Crystal record: Fe5Co7 (P3m1)

The starting structure is that of Co (P6_3/mmc), with 5/12 of the Co replaced by Fe in one ordered arrangement.

Method
The geometry is from PBEsol (our DFT code, 420 eV cutoff) under symmetry constraints. Single-point runs followed with r2SCAN (VASP) and TASK (VASP). Values from the machine-learned potential SevenNet-l3i5 follow a separate relaxation.

Computing times, on virtual CPUs of a shared AMD EPYC server
Method | k-points | One run
PBEsol (our DFT code) | 16×16×2 | 2 min on 4 CPUs
r2SCAN (VASP) | 16×16×2 | not given
TASK (VASP) | 16×16×2 | not given
HSE06 (our DFT code) | 15×15×2 | 4.3 min on 16 CPUs
HSE12s (our DFT code) | 15×15×2 | 4.3 min on 16 CPUs
SevenNet-l3i5 | n/a | under 1 s on 1 CPU
PBEsol+DMFT (w2dynamics) | 18×18×2 | not given
One run is the wall time to compute the 12-atom cell from scratch, at fixed geometry with those k-points, plus any analysis of its bands, orbitals and charges, which differs between methods. DMFT's k-points and times are for primitive cells, which can have fewer atoms, and one run covers its bands and all the iterations of its loop.

TASK is a meta-GGA for band gaps, whose exchange depends strongly on the kinetic energy density, with LDA correlation. The density of states is a broadened average over interpolated bands, and can be 20% or more from the value at the Fermi level itself. The spins were started parallel, and another order may lie lower. The k-mesh alone can make changes of about 3% in the density of states, so its trend here is hardly resolved.

Structure
The crystal is trigonal (P3m1). Its primitive cell in extended XYZ format, in Å:
12
Lattice="2.4445 0 0 -1.2223 2.117 0 0 0 23.8618" pbc="T T T"
Fe 0 0 2.87
Fe 1.222 0.706 8.978
Fe 1.222 0.706 16.985
Fe 0 0 18.86
Fe 0 0 22.827
Co 1.222 0.706 0.898
Co 1.222 0.706 4.932
Co 0 0 6.903
Co 0 0 11.044
Co 1.222 0.706 13.017
Co 0 0 15.015
Co 1.222 0.706 20.842

Stability
At 0 K, SevenNet-l3i5 finds no imaginary vibration at the zone centre. In PBEsol it is unstable against its elements.

Properties
Property | Method and value
Formation energy (eV/atom) | SevenNet-l3i5 gives 0.003
Bulk modulus (GPa) | SevenNet-l3i5 gives 226
Density of states within 0.4 eV of E_F (states/eV per atom) | r2SCAN gives 0.94, TASK gives 0.93

The hybrid HSE12s in our DFT code disagrees on the density of states within 0.4 eV of E_F, giving 0.35 states/eV per atom. The hybrid HSE06 in our DFT code disagrees on the density of states within 0.4 eV of E_F, giving 0.44 states/eV per atom.